Relaxed structures: Ge3S4Se2

In Ge3S4Se2, every Ge atom was replaced by Ti, Hf or Pt. Each began in the structure of Ge3S4Se2, and the atoms and the lattice relaxed within its symmetry.

Pt3S4Se2 (P-3m1), held on the lattice of Ge3S4Se2, relaxed in rVV10:
{"group": "P-3m1", "cell": {"a": 3.547, "c": 17.77}, "sites": [["Pt", "1a", 0, 0, 0], ["Pt", "2c", 0, 0, 0.3155], ["S", "2d", "1/3", "2/3", 0.0727], ["S", "2d", "1/3", "2/3", 0.758], ["Se", "2d", "1/3", "2/3", 0.3983]]}
